Relaxed structures from a DFT study of Sn on Se's site in MoSe2 (P63/mmc)

They can include metastable forms and reference structures, such as a clean host or a free molecule. Learned potentials proposed many of the starting structures, and made any amorphous part.

A periodic cell (Mo18Se35Sn, charge -2), relaxed in r2SCAN+rVV10:
54
Lattice="9.916 0 0 4.958 8.5875 0 0 0 13.0926" pbc="T T T"
Se 1.65 0.957 1.62
Se 4.96 0.952 1.617
Se 8.271 0.957 1.621
Se 3.306 3.813 1.617
Se 6.617 3.811 1.614
Se 9.92 3.81 1.618
Se 4.96 6.682 1.614
Se 8.263 6.676 1.619
Se 11.572 6.678 1.616
Mo 3.303 1.9 3.279
Mo 6.608 1.902 3.276
Mo 9.914 1.904 3.289
Mo 4.96 4.768 3.267
Mo 8.263 4.76 3.276
Mo 11.566 4.765 3.277
Mo 6.606 7.63 3.276
Mo 9.915 7.627 3.279
Mo 13.22 7.627 3.274
Se 4.962 0.949 4.942
Se 3.317 3.819 4.935
Se 6.607 3.816 4.936
Se 4.959 6.672 4.937
Se 8.268 6.678 4.935
Se 11.571 6.679 4.94
Se 1.649 0.956 4.957
Se 8.269 0.953 4.958
Se 9.92 3.807 4.953
Sn 9.919 1.906 7.792
Se 3.287 1.903 8.159
Se 6.625 1.908 8.155
Se 4.955 4.766 8.16
Se 8.261 4.759 8.174
Se 11.559 4.755 8.163
Se 6.602 7.63 8.172
Se 9.915 7.629 8.184
Se 13.229 7.639 8.159
Mo 1.679 0.939 9.837
Mo 8.255 0.949 9.833
Mo 4.967 0.965 9.825
Mo 3.317 3.82 9.814
Mo 6.601 3.82 9.818
Mo 9.919 3.846 9.839
Mo 4.96 6.666 9.819
Mo 8.261 6.677 9.835
Mo 11.583 6.679 9.828
Se 9.918 1.906 11.434
Se 3.313 1.913 11.479
Se 6.607 1.914 11.482
Se 4.952 4.761 11.48
Se 8.244 4.764 11.482
Se 11.583 4.768 11.48
Se 6.598 7.615 11.482
Se 9.92 7.633 11.473
Se 13.229 7.622 11.483

A periodic cell (Mo18Se35Sn), relaxed in r2SCAN+rVV10:
54
Lattice="9.916 0 0 4.958 8.5875 0 0 0 13.0926" pbc="T T T"
Se 1.657 0.955 1.615
Se 4.958 0.953 1.616
Se 8.263 0.955 1.617
Se 3.307 3.819 1.618
Se 6.614 3.818 1.613
Se 9.92 3.816 1.616
Se 4.96 6.682 1.613
Se 8.265 6.68 1.617
Se 11.568 6.68 1.618
Mo 3.305 1.906 3.276
Mo 6.601 1.907 3.272
Mo 9.914 1.901 3.273
Mo 4.958 4.77 3.271
Mo 8.258 4.765 3.273
Mo 11.567 4.766 3.278
Mo 6.607 7.627 3.273
Mo 9.913 7.629 3.279
Mo 13.218 7.625 3.275
Se 1.654 0.955 4.928
Se 4.96 0.953 4.936
Se 8.263 0.955 4.929
Se 3.316 3.821 4.931
Se 6.609 3.818 4.931
Se 9.916 3.806 4.926
Se 4.961 6.678 4.932
Se 8.266 6.679 4.934
Se 11.571 6.682 4.935
Sn 9.903 1.877 7.646
Se 3.294 1.923 8.131
Se 6.607 1.904 8.126
Se 11.567 4.726 8.138
Se 13.211 7.656 8.137
Se 8.286 4.715 8.169
Se 4.953 4.769 8.171
Se 9.911 7.623 8.155
Se 6.592 7.683 8.168
Mo 1.699 1.023 9.842
Mo 4.962 0.966 9.801
Mo 8.244 0.977 9.805
Mo 3.287 3.801 9.815
Mo 6.619 3.786 9.802
Mo 4.942 6.709 9.793
Mo 8.262 6.671 9.797
Mo 11.579 6.666 9.798
Mo 9.974 3.799 9.853
Se 4.958 4.777 11.444
Se 9.91 7.619 11.441
Se 3.33 1.909 11.5
Se 6.6 1.901 11.476
Se 9.912 1.894 11.459
Se 8.271 4.761 11.466
Se 11.577 4.777 11.494
Se 6.611 7.643 11.456
Se 13.209 7.634 11.458

A periodic cell (Mo18Se35Sn, atomic moments summing to 1.7 μB), relaxed in r2SCAN+rVV10:
54
Lattice="9.916 0 0 4.958 8.5875 0 0 0 13.0926" pbc="T T T"
Se 1.656 0.953 1.589
Se 4.962 0.95 1.59
Se 8.267 0.953 1.592
Se 3.312 3.817 1.588
Se 6.611 3.814 1.587
Se 9.92 3.815 1.588
Se 4.96 6.675 1.588
Se 8.268 6.679 1.589
Se 11.57 6.68 1.59
Mo 3.309 1.906 3.243
Mo 6.605 1.907 3.245
Mo 9.918 1.903 3.248
Mo 4.959 4.767 3.246
Mo 8.259 4.767 3.241
Mo 11.573 4.768 3.243
Mo 6.61 7.623 3.242
Mo 13.223 7.622 3.245
Mo 9.915 7.628 3.251
Se 1.665 0.947 4.893
Se 8.262 0.95 4.895
Se 4.959 0.953 4.908
Se 3.312 3.817 4.906
Se 6.611 3.817 4.906
Se 9.919 3.824 4.891
Se 4.963 6.673 4.907
Se 8.265 6.676 4.904
Se 11.572 6.676 4.907
Sn 9.869 1.881 7.683
Se 3.272 1.896 8.196
Se 6.643 1.912 8.194
Se 8.27 4.744 8.195
Se 11.544 4.741 8.199
Se 4.956 4.767 8.21
Se 6.596 7.645 8.194
Se 9.917 7.628 8.197
Se 13.242 7.655 8.197
Mo 4.968 0.96 9.848
Mo 3.29 3.805 9.848
Mo 1.649 0.941 9.896
Mo 8.294 0.972 9.903
Mo 6.627 3.808 9.856
Mo 9.904 3.82 9.903
Mo 4.961 6.696 9.855
Mo 8.263 6.676 9.851
Mo 11.581 6.679 9.851
Se 3.315 1.903 11.521
Se 6.605 1.905 11.524
Se 9.927 1.91 11.537
Se 4.954 4.766 11.492
Se 8.256 4.778 11.534
Se 11.576 4.776 11.524
Se 6.618 7.62 11.531
Se 9.919 7.631 11.494
Se 13.22 7.625 11.524

A periodic cell (Mo18Se35Sn, charge +2), relaxed in r2SCAN+rVV10:
54
Lattice="9.916 0 0 4.958 8.5875 0 0 0 13.0926" pbc="T T T"
Se 1.671 0.946 1.666
Se 8.261 0.946 1.676
Se 4.968 0.953 1.684
Se 3.313 3.813 1.679
Se 6.611 3.808 1.679
Se 9.924 3.825 1.663
Se 4.959 6.671 1.679
Se 8.27 6.679 1.678
Se 11.578 6.681 1.684
Mo 3.312 1.903 3.344
Mo 9.924 1.906 3.306
Mo 4.959 4.761 3.345
Mo 8.259 4.763 3.332
Mo 11.573 4.765 3.341
Mo 6.607 7.621 3.335
Mo 9.919 7.628 3.345
Mo 6.614 1.903 3.35
Mo 13.228 7.626 3.351
Se 1.642 0.96 4.966
Se 4.965 0.95 4.996
Se 8.304 0.97 4.983
Se 3.314 3.816 4.987
Se 6.619 3.817 4.989
Se 9.92 3.801 4.962
Se 4.969 6.673 4.991
Se 8.268 6.674 4.985
Se 11.575 6.677 4.993
Sn 9.964 1.929 7.528
Se 3.243 1.881 8.125
Se 6.66 1.92 8.138
Se 11.524 4.743 8.12
Se 4.941 4.761 8.139
Se 8.242 4.763 8.108
Se 6.586 7.608 8.1
Se 9.911 7.633 8.112
Se 13.256 7.647 8.124
Mo 1.591 0.878 9.799
Mo 4.959 0.96 9.757
Mo 8.38 0.987 9.783
Mo 3.27 3.801 9.765
Mo 6.63 3.83 9.777
Mo 9.85 3.829 9.796
Mo 4.972 6.696 9.778
Mo 8.257 6.68 9.766
Mo 11.571 6.684 9.759
Se 3.284 1.887 11.422
Se 6.633 1.891 11.413
Se 4.936 4.758 11.424
Se 11.547 4.775 11.43
Se 9.92 7.642 11.414
Se 13.209 7.654 11.423
Se 9.929 1.921 11.467
Se 8.251 4.786 11.463
Se 6.618 7.618 11.466

A periodic cell (Mo18Se35Sn, charge +2, atomic moments summing to 1.7 μB), relaxed in r2SCAN+rVV10:
54
Lattice="9.916 0 0 4.958 8.5875 0 0 0 13.0926" pbc="T T T"
Se 1.667 0.947 1.673
Se 8.255 0.947 1.676
Se 4.96 0.953 1.69
Se 3.308 3.815 1.69
Se 6.61 3.814 1.687
Se 9.92 3.827 1.673
Se 4.959 6.674 1.686
Se 8.264 6.677 1.689
Se 11.572 6.677 1.69
Mo 9.917 1.904 3.31
Mo 8.258 4.761 3.348
Mo 6.604 7.626 3.348
Mo 3.305 1.903 3.354
Mo 6.608 1.904 3.353
Mo 4.956 4.764 3.355
Mo 11.568 4.764 3.353
Mo 9.914 7.628 3.351
Mo 13.221 7.626 3.352
Se 1.63 0.967 4.979
Se 4.963 0.953 4.997
Se 8.295 0.969 4.98
Se 3.312 3.817 4.994
Se 6.615 3.816 4.996
Se 9.918 3.785 4.98
Se 4.963 6.678 4.995
Se 8.266 6.677 4.995
Se 11.572 6.68 4.996
Sn 9.913 1.895 7.573
Se 3.289 1.905 8.107
Se 6.617 1.906 8.107
Se 4.957 4.766 8.129
Se 8.263 4.754 8.11
Se 11.562 4.751 8.107
Se 6.601 7.635 8.108
Se 9.911 7.626 8.114
Se 13.227 7.633 8.106
Mo 1.65 0.953 9.781
Mo 4.96 0.961 9.757
Mo 8.285 0.964 9.765
Mo 3.29 3.805 9.764
Mo 6.634 3.804 9.761
Mo 9.917 3.816 9.784
Mo 4.961 6.703 9.76
Mo 8.264 6.678 9.763
Mo 11.576 6.674 9.757
Se 3.305 1.9 11.434
Se 6.616 1.897 11.427
Se 9.916 1.905 11.418
Se 4.961 4.771 11.41
Se 8.267 4.773 11.44
Se 11.565 4.771 11.436
Se 6.617 7.632 11.437
Se 9.916 7.63 11.412
Se 13.216 7.639 11.426

A periodic cell (Mo18Se35Sn, charge +4), relaxed in r2SCAN+rVV10:
54
Lattice="9.916 0 0 4.958 8.5875 0 0 0 13.0926" pbc="T T T"
Se 1.664 0.952 1.656
Se 4.955 0.957 1.679
Se 8.245 0.951 1.661
Se 3.303 3.823 1.671
Se 6.603 3.822 1.67
Se 9.914 3.834 1.657
Se 4.952 6.678 1.668
Se 8.261 6.682 1.677
Se 11.565 6.683 1.679
Mo 3.301 1.915 3.337
Mo 6.599 1.915 3.336
Mo 9.912 1.909 3.285
Mo 4.948 4.77 3.338
Mo 8.245 4.764 3.331
Mo 11.569 4.768 3.337
Mo 6.595 7.623 3.328
Mo 9.908 7.632 3.341
Mo 13.217 7.625 3.336
Se 1.632 0.965 4.939
Se 8.282 0.969 4.944
Se 9.913 3.795 4.945
Se 4.958 0.96 4.981
Se 3.309 3.825 4.976
Se 6.606 3.825 4.978
Se 4.958 6.679 4.978
Se 8.259 6.681 4.979
Se 11.568 6.684 4.981
Sn 9.919 1.88 7.285
Se 6.652 1.909 8.146
Se 8.281 4.726 8.132
Se 11.549 4.719 8.143
Se 9.914 7.624 8.117
Se 6.585 7.661 8.133
Se 13.249 7.655 8.14
Se 3.261 1.905 8.151
Se 4.965 4.768 8.177
Mo 1.608 0.968 9.844
Mo 4.964 0.955 9.772
Mo 8.343 0.993 9.818
Mo 3.272 3.799 9.808
Mo 6.672 3.801 9.801
Mo 9.909 3.764 9.841
Mo 4.972 6.732 9.8
Mo 8.268 6.679 9.776
Mo 11.575 6.675 9.77
Se 4.975 4.779 11.436
Se 9.92 7.628 11.427
Se 3.304 1.886 11.469
Se 6.628 1.876 11.453
Se 9.917 1.904 11.526
Se 8.295 4.781 11.479
Se 11.546 4.772 11.469
Se 6.638 7.649 11.479
Se 13.203 7.658 11.452

A periodic cell (Mo18Se35Sn, charge -1, atomic moments summing to 0.9 μB), relaxed in r2SCAN+rVV10:
54
Lattice="9.916 0 0 4.958 8.5875 0 0 0 13.0926" pbc="T T T"
Se 1.655 0.955 1.622
Se 4.96 0.951 1.622
Se 8.268 0.955 1.624
Se 3.309 3.816 1.622
Se 6.616 3.814 1.618
Se 9.921 3.813 1.621
Se 4.961 6.68 1.618
Se 8.265 6.678 1.622
Se 11.571 6.679 1.622
Mo 3.305 1.903 3.281
Mo 6.605 1.904 3.278
Mo 9.915 1.902 3.285
Mo 4.96 4.768 3.274
Mo 8.261 4.763 3.277
Mo 11.568 4.765 3.281
Mo 6.608 7.627 3.278
Mo 9.914 7.628 3.283
Mo 13.22 7.625 3.279
Se 1.654 0.953 4.945
Se 4.961 0.951 4.943
Se 8.265 0.953 4.946
Se 3.317 3.819 4.938
Se 6.61 3.817 4.938
Se 9.918 3.809 4.941
Se 4.962 6.674 4.939
Se 8.267 6.677 4.939
Se 11.572 6.679 4.941
Sn 9.904 1.89 7.724
Se 6.615 1.9 8.146
Se 3.288 1.914 8.152
Se 8.279 4.734 8.18
Se 11.565 4.74 8.157
Se 4.956 4.768 8.176
Se 9.911 7.624 8.177
Se 13.215 7.645 8.152
Se 6.597 7.66 8.179
Mo 4.962 0.965 9.82
Mo 8.248 0.956 9.829
Mo 3.301 3.809 9.823
Mo 6.614 3.796 9.816
Mo 4.946 6.693 9.813
Mo 8.259 6.673 9.823
Mo 11.581 6.67 9.821
Mo 1.687 0.987 9.852
Mo 9.955 3.821 9.857
Se 3.323 1.912 11.5
Se 6.601 1.904 11.486
Se 9.913 1.899 11.458
Se 4.958 4.77 11.463
Se 8.259 4.76 11.482
Se 11.583 4.774 11.499
Se 6.603 7.631 11.478
Se 9.912 7.625 11.463
Se 13.216 7.626 11.48

A periodic cell (Mo18Se35Sn, charge +1, atomic moments summing to 0.8 μB), relaxed in r2SCAN+rVV10:
54
Lattice="9.916 0 0 4.958 8.5875 0 0 0 13.0926" pbc="T T T"
Se 1.658 0.951 1.605
Se 4.959 0.952 1.608
Se 8.26 0.951 1.607
Se 3.308 3.818 1.606
Se 6.61 3.816 1.604
Se 9.918 3.819 1.605
Se 4.959 6.677 1.603
Se 8.265 6.679 1.609
Se 11.569 6.679 1.61
Mo 3.308 1.908 3.265
Mo 6.603 1.909 3.265
Mo 9.915 1.903 3.254
Mo 4.957 4.768 3.265
Mo 8.255 4.765 3.263
Mo 11.572 4.766 3.267
Mo 6.606 7.623 3.264
Mo 9.914 7.629 3.271
Mo 13.222 7.622 3.265
Se 1.654 0.953 4.907
Se 4.96 0.954 4.925
Se 8.265 0.954 4.909
Se 3.314 3.819 4.922
Se 6.607 3.819 4.923
Se 9.916 3.809 4.907
Se 4.961 6.674 4.924
Se 8.264 6.676 4.924
Se 11.573 6.679 4.925
Sn 9.919 1.882 7.541
Se 3.282 1.912 8.14
Se 6.629 1.915 8.136
Se 8.274 4.732 8.149
Se 9.912 7.625 8.139
Se 13.239 7.657 8.148
Se 11.551 4.726 8.15
Se 4.959 4.767 8.169
Se 6.591 7.662 8.152
Mo 1.66 0.974 9.847
Mo 4.962 0.957 9.794
Mo 8.28 0.986 9.829
Mo 3.288 3.802 9.809
Mo 6.638 3.799 9.808
Mo 4.961 6.705 9.803
Mo 8.268 6.676 9.799
Mo 11.573 6.675 9.793
Mo 9.913 3.8 9.859
Se 4.962 4.773 11.449
Se 9.917 7.627 11.444
Se 3.317 1.9 11.484
Se 6.608 1.894 11.476
Se 9.917 1.899 11.487
Se 8.266 4.778 11.486
Se 11.568 4.775 11.48
Se 6.621 7.629 11.476
Se 13.212 7.637 11.463

A periodic cell (Mo18Se35Sn, charge +1, atomic moments summing to 2.5 μB), relaxed in r2SCAN+rVV10:
54
Lattice="9.916 0 0 4.958 8.5875 0 0 0 13.0926" pbc="T T T"
Se 1.66 0.952 1.629
Se 4.959 0.954 1.637
Se 8.26 0.952 1.63
Se 3.306 3.816 1.635
Se 6.611 3.815 1.633
Se 9.919 3.822 1.628
Se 4.958 6.677 1.633
Se 8.264 6.679 1.637
Se 11.57 6.68 1.637
Mo 3.303 1.905 3.298
Mo 6.606 1.905 3.295
Mo 9.914 1.904 3.277
Mo 4.954 4.765 3.295
Mo 8.257 4.763 3.293
Mo 11.568 4.766 3.296
Mo 6.603 7.626 3.293
Mo 9.913 7.628 3.296
Mo 13.219 7.626 3.295
Se 1.64 0.961 4.939
Se 4.961 0.955 4.949
Se 8.28 0.962 4.939
Se 3.312 3.819 4.947
Se 6.611 3.818 4.947
Se 9.917 3.8 4.938
Se 4.961 6.676 4.947
Se 8.265 6.678 4.947
Se 11.572 6.68 4.949
Sn 9.917 1.903 7.607
Se 3.282 1.905 8.131
Se 6.627 1.911 8.127
Se 11.557 4.749 8.131
Se 8.265 4.756 8.13
Se 6.601 7.638 8.13
Se 9.911 7.628 8.134
Se 13.233 7.642 8.127
Se 4.959 4.77 8.153
Mo 1.647 0.951 9.814
Mo 4.965 0.962 9.782
Mo 8.289 0.967 9.803
Mo 3.291 3.809 9.789
Mo 6.638 3.809 9.789
Mo 9.912 3.814 9.814
Mo 4.965 6.706 9.789
Mo 8.263 6.679 9.791
Mo 11.579 6.68 9.783
Se 4.962 4.772 11.432
Se 9.917 7.631 11.435
Se 3.307 1.899 11.455
Se 6.614 1.896 11.454
Se 9.915 1.905 11.454
Se 8.267 4.774 11.466
Se 11.563 4.773 11.457
Se 6.617 7.632 11.466
Se 13.213 7.639 11.454

A periodic cell (Mo18Se35Sn, charge +3, atomic moments summing to 0.8 μB), relaxed in r2SCAN+rVV10:
54
Lattice="9.916 0 0 4.958 8.5875 0 0 0 13.0926" pbc="T T T"
Se 1.662 0.952 1.673
Se 4.957 0.959 1.693
Se 8.249 0.953 1.681
Se 3.302 3.821 1.688
Se 6.601 3.817 1.687
Se 9.914 3.832 1.672
Se 4.95 6.678 1.686
Se 8.26 6.684 1.69
Se 11.567 6.685 1.694
Mo 9.912 1.909 3.311
Mo 8.247 4.765 3.344
Mo 6.594 7.626 3.345
Mo 3.3 1.909 3.353
Mo 6.6 1.91 3.357
Mo 4.947 4.767 3.354
Mo 11.564 4.768 3.352
Mo 9.908 7.632 3.354
Mo 13.217 7.629 3.357
Se 1.633 0.966 4.967
Se 4.956 0.957 5
Se 8.29 0.974 4.976
Se 3.307 3.822 4.992
Se 6.609 3.824 4.995
Se 9.912 3.798 4.968
Se 4.959 6.68 4.995
Se 8.259 6.681 4.992
Se 11.567 6.684 4.998
Sn 9.916 1.894 7.43
Se 3.258 1.89 8.128
Se 6.656 1.918 8.127
Se 8.263 4.747 8.106
Se 11.538 4.73 8.122
Se 6.594 7.629 8.104
Se 9.916 7.625 8.106
Se 13.259 7.648 8.119
Se 4.958 4.764 8.15
Mo 1.61 0.917 9.806
Mo 4.969 0.958 9.753
Mo 8.371 0.998 9.78
Mo 3.277 3.8 9.775
Mo 6.661 3.816 9.78
Mo 9.878 3.806 9.81
Mo 4.98 6.718 9.779
Mo 8.264 6.677 9.762
Mo 11.581 6.679 9.754
Se 3.3 1.884 11.433
Se 6.64 1.881 11.421
Se 4.96 4.769 11.417
Se 11.553 4.775 11.441
Se 9.926 7.634 11.41
Se 13.211 7.662 11.423
Se 9.93 1.912 11.483
Se 8.277 4.786 11.469
Se 6.635 7.634 11.466

A periodic cell (Mo18Se35Sn, atomic moments summing to 1.7 μB), relaxed in r2SCAN+rVV10:
54
Lattice="9.916 0 0 4.958 8.5875 0 0 0 13.0926" pbc="T T T"
Se 1.663 0.931 1.636
Se 4.969 0.928 1.637
Se 8.274 0.93 1.639
Se 3.318 3.793 1.633
Se 6.619 3.79 1.632
Se 9.928 3.792 1.635
Se 4.967 6.654 1.632
Se 8.275 6.656 1.635
Se 11.578 6.657 1.636
Mo 3.317 1.884 3.291
Mo 6.613 1.885 3.291
Mo 9.925 1.881 3.295
Mo 4.967 4.744 3.289
Mo 8.265 4.743 3.286
Mo 11.582 4.745 3.289
Mo 6.616 7.599 3.287
Mo 9.924 7.606 3.298
Mo 13.231 7.599 3.291
Se 1.669 0.924 4.941
Se 8.27 0.926 4.945
Se 9.925 3.798 4.937
Se 4.968 0.93 4.955
Se 3.322 3.796 4.952
Se 6.617 3.795 4.952
Se 4.97 6.648 4.952
Se 8.273 6.653 4.95
Se 11.581 6.654 4.953
Sn 9.928 1.888 7.657
Se 3.272 1.883 8.197
Se 6.653 1.893 8.194
Se 4.962 4.749 8.215
Se 8.278 4.724 8.204
Se 11.551 4.719 8.199
Se 6.598 7.63 8.203
Se 9.919 7.61 8.197
Se 13.248 7.638 8.197
Mo 4.971 0.941 9.847
Mo 11.583 6.66 9.85
Mo 1.651 0.929 9.905
Mo 8.307 0.955 9.895
Mo 3.295 3.787 9.855
Mo 6.635 3.789 9.858
Mo 9.915 3.797 9.91
Mo 4.966 6.679 9.858
Mo 8.267 6.658 9.856
Se 3.322 1.884 11.526
Se 6.617 1.881 11.52
Se 9.928 1.889 11.544
Se 4.962 4.748 11.498
Se 8.261 4.759 11.537
Se 11.581 4.76 11.529
Se 6.621 7.603 11.534
Se 9.926 7.615 11.495
Se 13.222 7.614 11.521

A periodic cell (Mo38Se75Sn, charge +1, atomic moments summing to 0.8 μB), relaxed in r2SCAN+rVV10:
114
Lattice="-11.5687 -8.5875 0 -13.2214 5.725 0 -6.6107 0 -13.0926" pbc="T T T"
Se -16.525 -7.639 -11.493
Se -24.795 -4.772 -11.488
Se -21.492 -4.77 -11.492
Se -18.181 -4.769 -11.493
Se -14.871 -4.769 -11.495
Se -26.442 -1.909 -11.491
Se -23.14 -1.908 -11.489
Se -19.835 -1.909 -11.49
Se -16.527 -1.909 -11.489
Se -13.222 -1.908 -11.489
Se -9.918 -1.913 -11.491
Se -21.487 0.95 -11.49
Se -18.181 0.948 -11.488
Se -8.269 0.949 -11.493
Se -24.79 0.953 -11.491
Se -14.876 0.952 -11.487
Se -11.574 0.954 -11.489
Se -19.834 3.808 -11.494
Se -16.529 3.811 -11.488
Mo -18.181 -6.681 -9.841
Mo -14.87 -6.674 -9.835
Mo -26.448 -3.816 -9.828
Mo -23.144 -3.815 -9.828
Mo -19.841 -3.818 -9.832
Mo -16.52 -3.818 -9.832
Mo -13.218 -3.815 -9.83
Mo -24.791 -0.954 -9.828
Mo -21.487 -0.956 -9.828
Mo -18.181 -0.96 -9.827
Mo -14.873 -0.956 -9.827
Mo -11.567 -0.954 -9.828
Mo -8.262 -0.963 -9.833
Mo -23.138 1.906 -9.829
Mo -19.834 1.901 -9.828
Mo -16.529 1.904 -9.826
Mo -13.225 1.909 -9.827
Mo -9.922 1.913 -9.833
Mo -18.184 4.761 -9.832
Se -16.527 -7.636 -8.188
Se -21.495 -4.769 -8.171
Se -18.181 -4.775 -8.185
Se -14.868 -4.769 -8.172
Se -11.569 -4.772 -8.168
Se -26.444 -1.909 -8.171
Se -23.141 -1.909 -8.168
Se -19.836 -1.911 -8.169
Se -16.526 -1.911 -8.169
Se -13.22 -1.909 -8.168
Se -9.917 -1.912 -8.171
Se -21.487 0.95 -8.168
Se -18.182 0.948 -8.167
Se -14.876 0.952 -8.167
Se -11.572 0.954 -8.17
Se -8.266 0.952 -8.186
Se -19.834 3.806 -8.171
Se -16.529 3.812 -8.17
Se -13.227 3.817 -8.168
Sn -18.179 -6.703 -5.533
Se -14.882 -0.962 -4.952
Se -16.529 1.917 -4.952
Se -13.216 1.904 -4.95
Se -14.899 -6.675 -4.941
Se -11.569 -6.684 -4.948
Se -19.812 -3.859 -4.931
Se -16.546 -3.86 -4.933
Se -23.121 -3.826 -4.939
Se -13.235 -3.827 -4.938
Se -9.916 -3.811 -4.949
Se -21.477 -0.959 -4.949
Se -18.18 -0.955 -4.947
Se -11.571 -0.958 -4.946
Se -8.249 -0.918 -4.932
Se -4.975 -0.916 -4.932
Se -19.833 1.925 -4.942
Se -9.893 1.914 -4.943
Se -14.87 4.77 -4.945
Mo -13.226 -7.634 -3.285
Mo -21.463 -4.789 -3.274
Mo -14.894 -4.789 -3.275
Mo -11.568 -4.776 -3.29
Mo -8.265 -4.769 -3.292
Mo -23.131 -1.91 -3.29
Mo -19.827 -1.921 -3.286
Mo -16.533 -1.921 -3.287
Mo -13.23 -1.91 -3.291
Mo -9.916 -1.902 -3.284
Mo -6.612 -1.883 -3.279
Mo -18.178 0.958 -3.293
Mo -14.877 0.951 -3.296
Mo -11.562 0.951 -3.286
Mo -16.529 3.825 -3.286
Mo -13.218 3.809 -3.291
Mo -18.178 -4.806 -3.226
Mo -8.263 0.983 -3.237
Mo -4.959 0.982 -3.234
Se -14.862 -6.686 -1.594
Se -11.564 -6.683 -1.629
Se -23.133 -3.821 -1.63
Se -19.825 -3.814 -1.598
Se -16.53 -3.813 -1.597
Se -13.224 -3.819 -1.632
Se -9.917 -3.816 -1.63
Se -6.611 -3.81 -1.634
Se -21.48 -0.953 -1.631
Se -18.179 -0.952 -1.633
Se -14.88 -0.954 -1.632
Se -11.574 -0.958 -1.629
Se -8.27 -0.951 -1.605
Se -4.951 -0.952 -1.605
Se -16.525 1.91 -1.632
Se -13.224 1.902 -1.631
Se -9.926 1.9 -1.595
Se -6.611 1.899 -1.581
Se -14.869 4.768 -1.63

A periodic cell (Mo38Se75Sn, charge -2), relaxed in r2SCAN+rVV10:
114
Lattice="-11.5687 -8.5875 0 -13.2214 5.725 0 -6.6107 0 -13.0926" pbc="T T T"
Se -16.532 -7.633 -11.471
Se -24.793 -4.773 -11.474
Se -21.486 -4.772 -11.473
Se -18.181 -4.776 -11.471
Se -14.875 -4.772 -11.472
Se -26.445 -1.909 -11.472
Se -23.14 -1.909 -11.473
Se -19.834 -1.911 -11.472
Se -16.528 -1.911 -11.471
Se -13.222 -1.908 -11.471
Se -9.916 -1.909 -11.472
Se -24.791 0.953 -11.471
Se -21.487 0.952 -11.471
Se -18.18 0.951 -11.472
Se -14.875 0.953 -11.473
Se -11.57 0.954 -11.474
Se -8.262 0.954 -11.472
Se -19.834 3.815 -11.472
Se -16.53 3.815 -11.472
Mo -18.181 -6.681 -9.804
Mo -14.876 -6.68 -9.814
Mo -26.446 -3.818 -9.812
Mo -23.142 -3.817 -9.814
Mo -19.835 -3.819 -9.814
Mo -16.527 -3.819 -9.814
Mo -13.221 -3.817 -9.812
Mo -24.792 -0.955 -9.811
Mo -21.487 -0.956 -9.811
Mo -18.181 -0.957 -9.81
Mo -14.875 -0.955 -9.811
Mo -11.569 -0.954 -9.811
Mo -8.264 -0.956 -9.814
Mo -23.139 1.907 -9.811
Mo -19.833 1.904 -9.813
Mo -16.528 1.906 -9.812
Mo -13.223 1.907 -9.812
Mo -9.918 1.908 -9.815
Mo -18.182 4.769 -9.814
Se -21.49 -4.771 -8.151
Se -14.873 -4.771 -8.15
Se -11.57 -4.771 -8.151
Se -26.447 -1.91 -8.151
Se -23.14 -1.911 -8.152
Se -19.833 -1.912 -8.151
Se -16.529 -1.911 -8.151
Se -13.221 -1.909 -8.151
Se -9.917 -1.907 -8.15
Se -21.485 0.952 -8.151
Se -18.181 0.952 -8.151
Se -14.875 0.953 -8.151
Se -11.569 0.954 -8.151
Se -19.833 3.812 -8.15
Se -16.53 3.817 -8.151
Se -13.224 3.816 -8.152
Se -16.531 -7.634 -8.142
Se -18.181 -4.775 -8.142
Se -8.263 0.954 -8.142
Sn -18.18 -6.679 -5.286
Se -14.895 -6.676 -4.923
Se -11.577 -6.675 -4.931
Se -23.148 -3.813 -4.928
Se -19.827 -3.836 -4.922
Se -16.534 -3.835 -4.922
Se -13.215 -3.811 -4.929
Se -9.91 -3.813 -4.93
Se -21.487 -0.963 -4.93
Se -18.179 -0.969 -4.921
Se -14.871 -0.958 -4.929
Se -11.557 -0.945 -4.922
Se -8.251 -0.938 -4.923
Se -4.972 -0.941 -4.923
Se -19.832 1.899 -4.928
Se -16.533 1.906 -4.929
Se -13.221 1.913 -4.929
Se -9.898 1.912 -4.922
Se -14.889 4.777 -4.922
Mo -13.221 -7.626 -3.264
Mo -21.5 -4.763 -3.268
Mo -14.861 -4.763 -3.268
Mo -11.564 -4.767 -3.272
Mo -8.264 -4.778 -3.271
Mo -23.145 -1.905 -3.271
Mo -19.841 -1.911 -3.263
Mo -16.519 -1.91 -3.263
Mo -13.213 -1.904 -3.271
Mo -9.911 -1.913 -3.264
Mo -6.611 -1.925 -3.268
Mo -18.181 0.944 -3.269
Mo -14.875 0.954 -3.273
Mo -11.573 0.963 -3.264
Mo -16.533 3.809 -3.263
Mo -13.231 3.822 -3.269
Mo -18.18 -4.744 -3.238
Mo -8.287 0.942 -3.238
Mo -4.936 0.94 -3.238
Se -14.861 -6.663 -1.599
Se -11.57 -6.673 -1.612
Se -23.151 -3.811 -1.61
Se -19.854 -3.813 -1.598
Se -16.505 -3.812 -1.598
Se -13.212 -3.81 -1.611
Se -9.913 -3.82 -1.611
Se -6.612 -3.83 -1.61
Se -21.492 -0.956 -1.61
Se -18.179 -0.963 -1.611
Se -14.867 -0.952 -1.612
Se -8.257 -0.974 -1.599
Se -4.965 -0.976 -1.598
Se -11.563 -0.949 -1.612
Se -16.529 1.899 -1.611
Se -13.229 1.913 -1.611
Se -9.933 1.925 -1.598
Se -6.611 1.908 -1.637
Se -14.883 4.774 -1.611
